Cubic Cs2PbGeI6 from first principles

This crystal was modelled from CsGeCl3 (R3m) by replacing 50% of the Ge by Pb in an ordered pattern, then replacing Cl by I.

How was it computed?
PBEsol: plane-wave DFT (our DFT code), gave the structure
HSE06: hybrid DFT (our DFT code), at the PBEsol geometry
PET-OMat-S+D3(BJ): machine-learned potential, relaxed for itself

Computing times, on virtual CPUs of a shared Intel Xeon (Granite Rapids) server
Method | k-points | One run
PBEsol (our DFT code) | 4×4×4 | 70 s on 1 CPU
r2SCAN (our DFT code) | 4×4×4 | 45 s on 1 CPU
HSE06 (our DFT code) | 3×3×3 | 92 s on 4 CPUs
PET-OMat-S+D3(BJ) | n/a | under 1 s on 1 CPU
One run is the wall time to compute the 10-atom cell from scratch, at fixed geometry with those k-points, plus any analysis of its bands, orbitals and charges, which differs between methods.

A machine-learned potential finds that this structure, once disturbed, distorts and gains at least 12 meV per atom. Spin-orbit coupling is left out of the properties listed below, though the crystal holds I and Pb. The formation energy's elemental references include the I2 molecule.

What does the calculation predict?
Property | PBEsol | HSE06 | PET-OMat-S+D3(BJ)
Band gap (eV) | 0.75 | 1.19 | n/a
Formation energy (eV/atom) | −1.101 | n/a | −1.193
Volume per atom (Å³) | 44.08 | n/a | 45.42
Bulk modulus (GPa) | 19 | n/a | 20
Harmonic-mean electron mass (m_e) | 0.116 | n/a | n/a

In PBEsol the gap is direct; the valence edge is mainly I p; the conduction edge is mainly Pb p and Ge p. mBJ in the program VASP has no result, as it failed a test of convergence.

What is known of its stability?
At 0 K, PBEsol finds a vibration that is very soft or unstable.

Where are the atoms?
The crystal is cubic (Fm-3m). Its primitive cell in extended XYZ format, in Å:
10
Lattice="-8.5422 0 0 4.2711 -7.3978 0 4.2711 -2.4659 6.9747" pbc="T T T"
I 0 -2.549 6.941
I -4.271 -4.849 3.337
I 2.064 -6.123 6.941
I -6.335 -1.275 3.337
I -2.064 -6.123 6.941
I -2.208 -1.275 3.337
Pb 4.271 -7.398 5.139
Ge -4.271 -2.466 1.652
Cs 0 -4.932 3.395
Cs -4.271 -2.466 6.883